Relaxed structures: LiAgS2

In LiAgS2, every Ag atom was replaced by Cu or Au. Each began in the structure of LiAgS2, and the atoms and the lattice relaxed within its symmetry.

LiCuS2 (Pnnm), relaxed in PBEsol (GPAW):
{"group": "Pnnm", "cell": {"a": 5.834, "b": 6.515, "c": 3.364}, "sites": [["Cu", "2a", 0, 0, 0], ["Li", "2d", 0, 0.5, 0.5], ["S", "4g", 0.187, 0.8522, 0.5]]}

LiCuS2 (Pnnm), held on the lattice of LiAgS2, relaxed in PBEsol (GPAW):
{"group": "Pnnm", "cell": {"a": 6.086, "b": 6.662, "c": 3.549}, "sites": [["Cu", "2a", 0, 0, 0], ["Li", "2d", 0, 0.5, 0.5], ["S", "4g", 0.1714, 0.8597, 0.5]]}
